Relaxed structures: NbNiGe

Films of NbNiGe with (001) faces were cut to different thicknesses. Each has the bulk's composition, and bare surfaces. Indices refer to the conventional cell of the ordered crystal (I4/mmm). The in-plane lattice was held at the bulk's, and all atoms relaxed.

The (001) surface of NbNiGe (I4/mmm), 6.4 Å film, relaxed in r2SCAN:
6
Lattice="3.6338 0 0 0 3.6338 0 0 0 17.4521" pbc="T T F"
Nb 1.817 1.817 6.742
Ge 0 0 6.829
Ni 1.817 0 8.726
Ni 0 1.817 8.726
Ge 0 0 10.623
Nb 1.817 1.817 10.71

The (001) surface of NbNiGe (I4/mmm), 6.4 Å film, relaxed in PBEsol:
6
Lattice="3.6155 0 0 0 3.6155 0 0 0 17.4521" pbc="T T F"
Nb 1.808 1.808 6.749
Ge 0 0 6.845
Ni 1.808 0 8.726
Ni 0 1.808 8.726
Ge 0 0 10.607
Nb 1.808 1.808 10.703

The (001) surface of NbNiGe (I4/mmm), 12.9 Å film, relaxed in r2SCAN:
12
Lattice="3.6338 0 0 0 3.6338 0 0 0 23.8986" pbc="T T F"
Nb 1.817 1.817 6.747
Ge 0 0 6.776
Ni 1.817 0 8.68
Ni 0 1.817 8.68
Ge 0 0 10.258
Nb 1.817 1.817 10.979
Nb 0 0 12.92
Ge 1.817 1.817 13.641
Ni 1.817 0 15.219
Ni 0 1.817 15.219
Ge 1.817 1.817 17.123
Nb 0 0 17.152

The (001) surface of NbNiGe (I4/mmm), 12.9 Å film, relaxed in PBEsol:
12
Lattice="3.6155 0 0 0 3.6155 0 0 0 23.8986" pbc="T T F"
Ge 0 0 6.799
Nb 1.808 1.808 6.766
Ni 1.808 0 8.693
Ni 0 1.808 8.693
Ge 0 0 10.269
Nb 1.808 1.808 10.985
Nb 0 0 12.914
Ge 1.808 1.808 13.63
Ni 1.808 0 15.206
Ni 0 1.808 15.206
Nb 0 0 17.132
Ge 1.808 1.808 17.099

The (001) surface of NbNiGe (I4/mmm), 19.3 Å film, relaxed in r2SCAN:
18
Lattice="3.6338 0 0 0 3.6338 0 0 0 30.3451" pbc="T T F"
Nb 1.817 1.817 6.739
Ge 0 0 6.764
Ni 1.817 0 8.665
Ni 0 1.817 8.665
Ge 0 0 10.253
Nb 1.817 1.817 10.953
Nb 0 0 12.921
Ge 1.817 1.817 13.606
Ni 1.817 0 15.173
Ni 0 1.817 15.173
Ge 1.817 1.817 16.739
Nb 0 0 17.425
Nb 1.817 1.817 19.392
Ge 0 0 20.093
Ni 1.817 0 21.68
Ni 0 1.817 21.68
Ge 0 0 23.581
Nb 1.817 1.817 23.606

The (001) surface of NbNiGe (I4/mmm), 19.3 Å film, relaxed in PBEsol:
18
Lattice="3.6155 0 0 0 3.6155 0 0 0 30.3451" pbc="T T F"
Ge 0 0 6.803
Nb 1.808 1.808 6.771
Ni 1.808 0 8.693
Ni 0 1.808 8.693
Ge 0 0 10.278
Nb 1.808 1.808 10.973
Nb 0 0 12.93
Ge 1.808 1.808 13.606
Ni 1.808 0 15.173
Ni 0 1.808 15.173
Ge 1.808 1.808 16.739
Nb 0 0 17.415
Nb 1.808 1.808 19.372
Ge 0 0 20.067
Ni 1.808 0 21.652
Ni 0 1.808 21.652
Ge 0 0 23.542
Nb 1.808 1.808 23.574
